Relaxed structures: Cr3Rh

In Cr3Rh, one Cr atom in 24 was replaced by Ti, V or Ni. All runs used one cell of 32 atoms, in which the atoms and the lattice relaxed.

Ti substituting for Cr in Cr3Rh (Pm-3n), 1 in 24, spin-polarized, relaxed in PBEsol:
{"group": "I-4m2", "cell": {"a": 9.176, "c": 9.183}, "sites": [["Cr", "2b", 0, 0, 0.5], ["Cr", "2c", 0, 0.5, 0.25], ["Cr", "2d", 0, 0.5, 0.75], ["Cr", "4e", 0, 0, 0.2585], ["Cr", "4f", 0, 0.5, 0.5012], ["Cr", "16j", 0.1251, 0.2507, 0.6257], ["Cr", "16j", 0.1252, 0.2535, 0.1269], ["Rh", "8i", 0, 0.2492, 0.3764], ["Rh", "8i", 0, 0.2501, 0.8751], ["Ti", "2a", 0, 0, 0]]}

V substituting for Cr in Cr3Rh (Pm-3n), 1 in 24, spin-polarized, relaxed in PBEsol:
{"group": "I-4m2", "cell": {"a": 9.159, "c": 9.161}, "sites": [["Cr", "2b", 0, 0, 0.5], ["Cr", "2c", 0, 0.5, 0.25], ["Cr", "2d", 0, 0.5, 0.75], ["Cr", "4e", 0, 0, 0.253], ["Cr", "4f", 0, 0.5, 0.5007], ["Cr", "16j", 0.1249, 0.2529, 0.1261], ["Cr", "16j", 0.1251, 0.2517, 0.6255], ["Rh", "8i", 0, 0.2483, 0.8755], ["Rh", "8i", 0, 0.2484, 0.3758], ["V", "2a", 0, 0, 0]]}

Ni substituting for Cr in Cr3Rh (Pm-3n), 1 in 24, relaxed in PBEsol:
{"group": "I-4m2", "cell": {"a": 9.131, "c": 9.162}, "sites": [["Cr", "2b", 0, 0, 0.5], ["Cr", "2c", 0, 0.5, 0.25], ["Cr", "2d", 0, 0.5, 0.75], ["Cr", "4e", 0, 0, 0.2583], ["Cr", "4f", 0, 0.5, 0.5015], ["Cr", "16j", 0.1242, 0.2434, 0.1245], ["Cr", "16j", 0.1248, 0.2449, 0.6253], ["Ni", "2a", 0, 0, 0], ["Rh", "8i", 0, 0.2531, 0.8776], ["Rh", "8i", 0, 0.2575, 0.3757]]}
